Relaxed structures: TiSi2C3

Biaxial strain was applied to TiSi2C3 in the (0001) plane. Positive strain is tensile. Indices refer to the conventional cell of the ordered crystal (P3m1). The atoms and the rest of the lattice relaxed, so that the only stress is the imposed one.

TiSi2C3 (P3m1), -0.75% biaxial strain in the (0001) plane, relaxed in PBEsol (GPAW):
{"group": "P3m1", "cell": {"a": 3.125, "c": 15.719}, "sites": [["C", "1a", 0, 0, 0.4556], ["C", "1a", 0, 0, 0.7949], ["C", "1b", "1/3", "2/3", 0.1371], ["C", "1b", "1/3", "2/3", 0.6135], ["C", "1c", "2/3", "1/3", 0.2958], ["C", "1c", "2/3", "1/3", 0.9533], ["Si", "1a", 0, 0, 0.3342], ["Si", "1b", "1/3", "2/3", 0.4948], ["Si", "1c", "2/3", "1/3", 0.1739], ["Si", "1c", "2/3", "1/3", 0.8323], ["Ti", "1a", 0, 0, 0.663], ["Ti", "1b", "1/3", "2/3", 0.0055]]}

TiSi2C3 (P3m1), -2.25% biaxial strain in the (0001) plane, relaxed in PBEsol (GPAW):
{"group": "P3m1", "cell": {"a": 3.078, "c": 15.834}, "sites": [["C", "1a", 0, 0, 0.4548], ["C", "1a", 0, 0, 0.7948], ["C", "1b", "1/3", "2/3", 0.1372], ["C", "1b", "1/3", "2/3", 0.6123], ["C", "1c", "2/3", "1/3", 0.2955], ["C", "1c", "2/3", "1/3", 0.9527], ["Si", "1a", 0, 0, 0.3344], ["Si", "1b", "1/3", "2/3", 0.4944], ["Si", "1c", "2/3", "1/3", 0.1747], ["Si", "1c", "2/3", "1/3", 0.8327], ["Ti", "1a", 0, 0, 0.6638], ["Ti", "1b", "1/3", "2/3", 0.0065]]}

TiSi2C3 (P3m1), -2.25% biaxial strain in the (0001) plane, other dimensions held, relaxed in PBEsol (GPAW):
{"group": "P3m1", "cell": {"a": 3.078, "c": 15.665}, "sites": [["C", "1a", 0, 0, 0.4551], ["C", "1a", 0, 0, 0.7949], ["C", "1b", "1/3", "2/3", 0.1372], ["C", "1b", "1/3", "2/3", 0.6128], ["C", "1c", "2/3", "1/3", 0.2956], ["C", "1c", "2/3", "1/3", 0.9529], ["Si", "1a", 0, 0, 0.3342], ["Si", "1b", "1/3", "2/3", 0.4945], ["Si", "1c", "2/3", "1/3", 0.1743], ["Si", "1c", "2/3", "1/3", 0.8325], ["Ti", "1a", 0, 0, 0.6636], ["Ti", "1b", "1/3", "2/3", 0.0063]]}
